Relaxed structures: TiNbAlC

In TiNbAlC, one Al atom in 8 (next to 6 Al and 6 Ti) was replaced by Ge or Hg. All runs used one cell of 32 atoms, in which the atoms and the lattice relaxed.

Ge substituting for Al (next to 6 Al and 6 Ti) in TiNbAlC (P-6m2), 1 in 8, relaxed in PBEsol (GPAW):
{"group": "P-6m2", "cell": {"a": 6.105, "c": 13.711}, "sites": [["Al", "1d", "1/3", "2/3", 0.5], ["Al", "3j", 0.0047, 0.5023, 0], ["Al", "3k", 0.3338, 0.1669, 0.5], ["C", "2i", "2/3", "1/3", 0.243], ["C", "6n", 0.1663, 0.3326, 0.2433], ["Ge", "1a", 0, 0, 0], ["Nb", "2g", 0, 0, 0.3359], ["Nb", "6n", 0.5003, 0.0005, 0.3357], ["Ti", "2h", "1/3", "2/3", 0.162], ["Ti", "6n", 0.3328, 0.1664, 0.1603]]}

Hg substituting for Al (next to 6 Al and 6 Ti) in TiNbAlC (P-6m2), 1 in 8, relaxed in PBEsol (GPAW):
{"group": "P-6m2", "cell": {"a": 6.115, "c": 13.847}, "sites": [["Al", "1d", "1/3", "2/3", 0.5], ["Al", "3j", 0.0041, 0.502, 0], ["Al", "3k", 0.3325, 0.1663, 0.5], ["C", "2i", "2/3", "1/3", 0.2466], ["C", "6n", 0.1668, 0.3336, 0.2457], ["Hg", "1a", 0, 0, 0], ["Nb", "2g", 0, 0, 0.3372], ["Nb", "6n", 0.0004, 0.5002, 0.3378], ["Ti", "2h", "1/3", "2/3", 0.1644], ["Ti", "6n", 0.3358, 0.1679, 0.1652]]}
